Relaxed structures: RhPtCo3Al10

One point defect at a time was put into RhPtCo3Al10: Al vacancy (site 6 of 10); Co vacancy (next to 8 Al, 1 Co and 1 Rh); Pt-on-Co antisite (next to 8 Al, 1 Co and 1 Rh). The perfect cell has 30 atoms. Its lattice was held, and the atoms relaxed.

A neutral Al vacancy (site 6 of 10) in RhPtCo3Al10 (Pm), 30-atom cell, relaxed in PBEsol:
29
Lattice="-4.9738 4.1578 0.1998 -4.9738 -4.1578 0.1998 2.7919 0 11.1686" pbc="T T T"
Al -4.394 -2.084 1.247
Al -4.394 2.084 1.247
Pt -3.434 0 2.345
Al -0.907 0 2.272
Al -5.92 0 2.407
Pt -8.415 0 2.53
Al -2.454 -2.083 3.427
Al -2.454 2.083 3.427
Rh -1.802 0 4.637
Rh -6.768 0 4.786
Al -4.314 0 4.762
Al 0.782 0 4.888
Al -1.176 -2.144 5.899
Al -1.176 2.144 5.899
Co -0.427 0 6.912
Co -5.134 0 6.999
Al -2.791 0 6.963
Al -4.41 -2.139 8.02
Al -4.41 2.139 8.02
Al -6.362 0 9.035
Co 1.176 0 9.023
Al -1.267 0 9.112
Co -3.744 0 9.158
Al -2.984 -2.083 10.21
Al -2.984 2.083 10.21
Al 0.321 0 11.193
Al -4.727 0 11.297
Co -2.229 0 11.307
Co -7.165 0 11.464

A neutral Co vacancy (next to 8 Al, 1 Co and 1 Rh) in RhPtCo3Al10 (Pm), 30-atom cell, relaxed in PBEsol:
29
Lattice="-4.9738 4.1578 0.1998 -4.9738 -4.1578 0.1998 2.7919 0 11.1686" pbc="T T T"
Al -4.486 -2.079 1.328
Al -4.486 2.079 1.328
Al -0.942 0 2.232
Al -5.922 0 2.446
Pt -3.457 0 2.351
Pt -8.406 0 2.52
Al -2.379 -2.071 3.355
Al -2.379 2.071 3.355
Al 0.578 0 4.561
Rh -1.839 0 4.686
Al -4.395 0 4.773
Rh -6.906 0 4.871
Al -1.17 -2.079 5.86
Al -1.17 2.079 5.86
Al -2.856 0 6.942
Co -5.279 0 7.038
Al -7.81 0 7.197
Al -4.481 -2.076 8.127
Al -4.481 2.076 8.127
Al -1.199 0 9.025
Co 1.231 0 8.966
Co -3.678 0 9.174
Al -6.184 0 9.261
Al -2.86 -2.08 10.171
Al -2.86 2.08 10.171
Al 0.322 0 11.166
Co -2.189 0 11.296
Al -4.631 0 11.353
Co -7.138 0 11.476

A neutral Pt-on-Co antisite (next to 8 Al, 1 Co and 1 Rh) in RhPtCo3Al10 (Pm), 30-atom cell, relaxed in PBEsol:
30
Lattice="-4.9738 4.1578 0.1998 -4.9738 -4.1578 0.1998 2.7919 0 11.1686" pbc="T T T"
Al -4.495 -2.079 1.342
Al -4.495 2.079 1.342
Al -0.941 0 2.217
Pt -3.445 0 2.34
Al -5.912 0 2.427
Pt -8.412 0 2.514
Al -2.354 -2.075 3.309
Al -2.354 2.075 3.309
Al 0.621 0 4.486
Rh -1.878 0 4.63
Rh -6.852 0 4.816
Al -4.374 0 4.767
Al -1.194 -2.131 5.828
Al -1.194 2.131 5.828
Pt -0.287 0 6.853
Co -5.289 0 7.043
Al -2.883 0 6.958
Al -7.718 0 7.178
Al -4.446 -2.012 8.123
Al -4.446 2.012 8.123
Co 1.255 0 9.007
Al -1.264 0 9.147
Co -3.711 0 9.204
Al -6.199 0 9.282
Al -2.901 -2.085 10.213
Al -2.901 2.085 10.213
Al 0.326 0 11.185
Co -2.198 0 11.315
Al -4.651 0 11.371
Co -7.162 0 11.489
